Monoclinic YLuSi2O7 from first principles

The starting structure is that of Lu2Si2O7 (C2/m), with half of the Lu replaced by Y in one ordered arrangement.

How was it computed?
Structure relaxed by PBEsol in the program VASP. Also run on that structure: the hybrid HSE06@PBE (GPAW). Relaxed separately: the machine-learned potential MACE-MPA-0+D3(BJ).

PBEsol (VASP): With the Lu_3 pseudopotential, Lu's bonds to O and F come out up to about 1% shorter than in all-electron runs with the same functional, and volumes up to 4% smaller.

What does the calculation predict?
Property | Method and value
Band gap (eV) | PBEsol gives 4.83, HSE06@PBE gives 6.80
Formation energy (eV/atom) | PBEsol gives −3.369, MACE-MPA-0+D3(BJ) gives −3.492
Volume per atom (Å³) | PBEsol gives 12.62, MACE-MPA-0+D3(BJ) gives 12.84
Mean static permittivity | PBEsol gives 9.0
Bulk modulus (GPa) | PBEsol gives 151, MACE-MPA-0+D3(BJ) gives 144
Harmonic-mean electron mass (m_e) | PBEsol gives 0.488

In PBEsol the gap is direct; the valence edge is mainly O p.

What is known of its stability?
At 0 K, PBEsol finds no imaginary vibration at the zone centre.

Where are the atoms?
The crystal is monoclinic (C2). Its primitive cell in POSCAR format:
YLuSi2O7
1.0
-0.6979 -4.4255 -3.3176
-0.6979 4.4255 -3.3176
4.7261 0 -0.0002
O Si Y Lu
7 2 1 1
Direct
0.3954 0.0952 0.2166
0.9048 0.6046 0.7834
0.618 0.926 0.7777
0.074 0.382 0.2223
0.0168 0.9832 0.5
0.384 0.3863 0.7176
0.6137 0.616 0.2824
0.7797 0.7787 0.588
0.2213 0.2203 0.412
0.3027 0.6973 0
0.6894 0.3106 0

Computing times, on virtual CPUs of a shared server
Method | k-points | One run
PBEsol (VASP) | 5×5×6 | not given
LAK (VASP) | 5×5×6 | not given
HSE06@PBE (GPAW) | 3×3×3 | 3.2 min on 4 CPUs
MACE-MPA-0+D3(BJ) | n/a | under 1 s on 1 CPU
One run is the wall time to compute the 11-atom cell from scratch, at fixed geometry with those k-points, plus any analysis of its bands, orbitals and charges, which differs between methods.